Crystal record: KNaSnPbBr6 (R3)

KNaSnPbBr6 was modelled from KNaPb2Br6 (R3) by replacing 50% of the Pb by Sn in an ordered pattern.

The geometry is from r2SCAN (our DFT code, 500 eV cutoff) under symmetry constraints. Single-point runs followed with the hybrid HSE06 (our DFT code). Values from PBEsol (our DFT code) follow a separate relaxation.

Computing times, on virtual CPUs of a shared AMD EPYC server
Method | k-points | One run
r2SCAN (our DFT code) | 4×4×4 | 64 s on 1 CPU
PBEsol (our DFT code) | 4×4×4 | 35 s on 1 CPU
LAK (VASP) | 4×4×4 | not given
TASK (VASP) | 4×4×4 | not given
B3PW91 (VASP) | 2×2×2 | not given
HSE06 (our DFT code) | 2×2×2 | 55 s on 1 CPU
One run is the wall time to compute the 10-atom cell from scratch, at fixed geometry with those k-points, plus any analysis of its bands, orbitals and charges, which differs between methods.

Spin-orbit coupling is left out of the properties listed below, though the crystal holds Pb. The formation energy's elemental references include the Br2 molecule.

The crystal is trigonal (R3). Its primitive cell in fractional coordinates:
a, b, c = 8.122, 8.122, 8.122 Å; α, β, γ = 57.57°, 57.57°, 57.57°
Na 0.5081 0.5081 0.5081
K 0.9976 0.9976 0.9976
Br 0.4202 0.8057 0.1125
Br 0.8057 0.1125 0.4202
Br 0.1125 0.4202 0.8057
Br 0.5758 0.3506 0.9138
Br 0.3506 0.9138 0.5758
Br 0.9138 0.5758 0.3506
Sn 0.7053 0.7053 0.7053
Pb 0.2007 0.2007 0.2007

K has 6 Br at 3.21 to 3.35 Å; Na has 6 Br at 2.99 to 3.08 Å; Sn has 6 Br at 2.89 to 3.10 Å.

Property | r2SCAN | HSE06 | PBEsol
Band gap (eV) | 2.65 | 3.00 | 2.10
Formation energy (eV/atom) | −1.423 | n/a | −1.283
Volume per atom (Å³) | 35.76 | n/a | 34.75
Mean static permittivity | n/a | n/a | 22.8
Bulk modulus (GPa) | n/a | n/a | 20
Harmonic-mean electron mass (m_e) | 0.704 | n/a | 0.600

In r2SCAN the gap is nearly direct; the valence edge is mainly Br p and Sn s; the conduction edge is mainly Sn p and Pb p.

At 0 K, r2SCAN finds no imaginary vibration at the zone centre. Its r2SCAN energy of mixing from KNaPb2Br6 and KNaSn2Br6 in the R3 structure is +3 meV/atom.